Relaxed structures: Ga3AlAs3Sb

One point defect at a time was put into Ga3AlAs3Sb: Al vacancy; Sb-on-Ga antisite (next to 4 As); Sb interstitial. The perfect cell has 32 atoms. Its lattice was held, and the atoms relaxed.

Ga3AlAs3Sb (Pm), relaxed in PBEsol (GPAW):
{"group": "Pm", "cell": {"a": 7.101, "b": 4.104, "c": 7.115, "beta": 109.42}, "sites": [["Al", "1a", 0.0065, 0, 0.0168], ["As", "1a", 0.3753, 0, 0.1251], ["As", "1b", 0.3748, 0.5, 0.6242], ["As", "1b", 0.8742, 0.5, 0.1233], ["Ga", "1a", 0.4877, 0, 0.4945], ["Ga", "1b", 0.0081, 0.5, 0.4893], ["Ga", "1b", 0.4981, 0.5, 0.9994], ["Sb", "1a", 0.8754, 0, 0.6274]]}

A neutral Al vacancy in Ga3AlAs3Sb (Pm), 32-atom cell, relaxed in PBEsol (GPAW):
31
Lattice="4.7344 0 6.711 -7.1008 8.2074 -0.0006 -7.1008 -8.2074 -0.0006" pbc="T T T"
Al -7.143 -4.047 0.127
Ga -10.673 -1.974 0.051
Al -7.076 0 0.115
Ga -10.673 1.974 0.051
Al -7.143 4.047 0.127
As -8.215 -6.244 0.568
As -8.215 6.244 0.568
As -4.749 -4.12 0.805
As -11.984 0 0.79
As -4.702 0 0.805
As -4.749 4.12 0.805
As -8.313 -1.988 0.954
As -8.313 1.988 0.954
Ga -1.033 -1.999 3.043
Ga -1.033 1.999 3.043
Ga -4.817 -4.093 3.281
Ga -11.803 0 3.304
Ga -4.807 0 3.296
Ga -4.817 4.093 3.281
Ga -8.26 -1.942 3.457
Ga -8.26 1.942 3.457
As -5.915 -6.164 4.142
As -5.915 6.164 4.142
Sb -2.349 -4.03 4.173
As -5.908 -2.041 4.228
Sb -2.336 0 4.163
As -5.908 2.041 4.228
Sb -2.349 4.03 4.173
Sb -9.548 0 4.914
Ga 1.19 -2.085 6.678
Ga 1.19 2.085 6.678

A neutral Sb-on-Ga antisite (next to 4 As) in Ga3AlAs3Sb (Pm), 32-atom cell, relaxed in PBEsol (GPAW):
32
Lattice="4.7344 0 6.711 -7.1008 8.2074 -0.0006 -7.1008 -8.2074 -0.0006" pbc="T T T"
Al -6.985 -4.054 0.102
Al -7.21 -0.03 0.064
Sb -3.522 2.052 0.132
Al -7.21 4.134 0.064
Al -6.985 8.157 0.102
As -4.66 -4.09 0.837
As -8.307 -2.099 0.817
As -1.207 -2.005 0.817
As -11.76 -0.013 0.836
As -8.297 2.052 0.816
As -7.931 -6.156 0.896
As -4.921 -0.194 0.88
As -4.921 4.298 0.88
Ga -4.783 -4.074 3.31
Ga -8.214 -2.052 3.272
Ga -1.113 -2.051 3.273
Ga -4.859 -0.022 3.342
Ga -8.208 2.052 3.273
Ga -1.093 2.052 3.315
Ga -4.859 4.126 3.342
Ga -4.783 8.178 3.31
As -5.888 -6.156 4.109
Sb -2.351 -4.104 4.207
As -5.938 -2.075 4.2
As 1.162 -2.029 4.201
Sb -9.452 0.001 4.206
Sb -2.393 -0.002 4.164
As -5.93 2.052 4.185
Sb -2.393 4.105 4.164
Ga -5.921 -2.051 6.702
Ga 1.179 -2.052 6.703
Ga -5.924 2.052 6.706

A neutral Sb interstitial in Ga3AlAs3Sb (Pm), 32-atom cell, relaxed in PBEsol (GPAW):
33
Lattice="4.7344 0 6.711 -7.1008 8.2074 -0.0006 -7.1008 -8.2074 -0.0006" pbc="T T T"
Ga -10.724 -2.052 0.022
Al -7.02 -8.175 0.119
Al -7.02 4.071 0.119
Al -7.293 -4.18 0.221
Al -7.293 0.077 0.221
As -11.748 0.139 0.636
As -4.648 3.964 0.637
As -8.387 -2.052 0.863
As -1.293 1.927 0.86
As -8.394 2.176 0.86
As -7.982 6.156 0.951
As -5.03 -4.312 1.135
As -5.03 0.209 1.135
Ga -11.903 0.135 3.059
Ga -4.803 3.969 3.059
Ga -8.314 -2.052 3.308
Ga -8.316 2.049 3.307
Ga -1.216 2.054 3.307
Ga -1.25 -2.052 3.409
As -5.881 6.156 3.436
Ga -4.929 -4.138 3.574
Ga -4.929 0.034 3.574
Sb -9.582 -0.008 4.217
As 1.074 1.945 4.195
As -6.026 2.158 4.195
Sb -2.481 4.111 4.217
Sb -2.452 -4.137 4.316
As -6.044 -2.052 4.257
Sb -2.452 0.033 4.316
Ga -4.764 6.156 5.693
Sb -0.168 -2.052 6.5
Ga 1.151 1.847 6.666
Ga -5.949 2.256 6.665
